Relaxed structures: Zr2Sn2S7Se

One point defect at a time was put into Zr2Sn2S7Se: S vacancy (site 5 of 5); Zr interstitial. The perfect cell has 24 atoms. Its lattice was held, and the atoms relaxed.

Zr2Sn2S7Se (Pm), relaxed in r2SCAN+D3(BJ):
{"group": "Pm", "cell": {"a": 5.955, "b": 7.341, "c": 6.465, "beta": 91.81}, "sites": [["S", "1a", 0.2481, 0, 0.6638], ["S", "1b", 0.2401, 0.5, 0.6668], ["S", "1b", 0.754, 0.5, 0.3303], ["S", "2c", 0.2458, 0.252, 0.1708], ["S", "2c", 0.7595, 0.248, 0.8352], ["Se", "1a", 0.7365, 0, 0.3286], ["Sn", "2c", 0.9968, 0.2521, 0.5018], ["Zr", "1a", 0.0218, 0, 0.991], ["Zr", "1b", 0.9953, 0.5, 0.0039]]}

A neutral S vacancy (site 5 of 5) in Zr2Sn2S7Se (Pm), 24-atom cell, relaxed in r2SCAN+D3(BJ):
23
Lattice="-5.853 0 -6.3688 6.0553 0 -6.5589 5.9542 -7.3414 -0.0951" pbc="T T T"
S 1.609 -1.93 -11.839
S 4.65 -3.686 -10.915
Se 4.717 -7.22 -10.841
Sn 6.52 -5.43 -9.837
Sn 0.149 -1.792 -9.614
S 1.509 -3.664 -8.629
S 1.771 -0.219 -8.466
S 4.802 -5.488 -7.663
S 4.799 -1.967 -7.725
S -1.357 -1.794 -7.521
Zr 6.189 -7.316 -6.654
Zr -0.049 -3.712 -6.468
Zr -5.7 -0.025 -6.381
Zr 5.804 -3.729 -6.236
S 1.663 -5.466 -5.762
S 7.458 -5.46 -5.431
S 1.474 -1.894 -5.282
Se 4.309 -7.187 -4.498
S 4.399 -3.636 -4.272
Sn -0.212 -1.702 -3.44
Sn 5.955 -5.51 -3.243
S 1.427 -0.081 -2.26
S 4.451 -5.601 -1.113

A neutral Zr interstitial in Zr2Sn2S7Se (Pm), 24-atom cell, relaxed in r2SCAN+D3(BJ):
25
Lattice="-5.853 0 -6.3688 6.0553 0 -6.5589 5.9542 -7.3414 -0.0951" pbc="T T T"
S 1.723 -1.845 -12.024
Se 4.459 -7.256 -10.971
S 4.64 -3.554 -10.893
Sn 6.062 -5.461 -9.777
Zr 2.726 -1.879 -9.684
Sn -0.2 -1.85 -9.741
S 7.715 -7.205 -8.595
S 1.752 -3.836 -8.44
S 4.634 -1.837 -7.708
S 4.661 -5.565 -7.626
S -1.321 -1.835 -7.485
Zr 6.059 -3.746 -6.593
Zr 0.146 -7.271 -6.523
Zr 0.219 -0.026 -6.492
Zr 0.136 -3.651 -6.43
S 1.643 -1.851 -5.451
S 7.465 -5.502 -5.435
S 1.497 -5.507 -5.319
S 4.526 -3.744 -4.51
Se -1.512 -0.068 -4.384
Sn 5.994 -5.511 -3.305
Sn 0.347 -1.831 -3.217
S 7.528 -7.282 -2.151
S 1.555 -3.74 -2.074
S 4.561 -5.454 -1.163
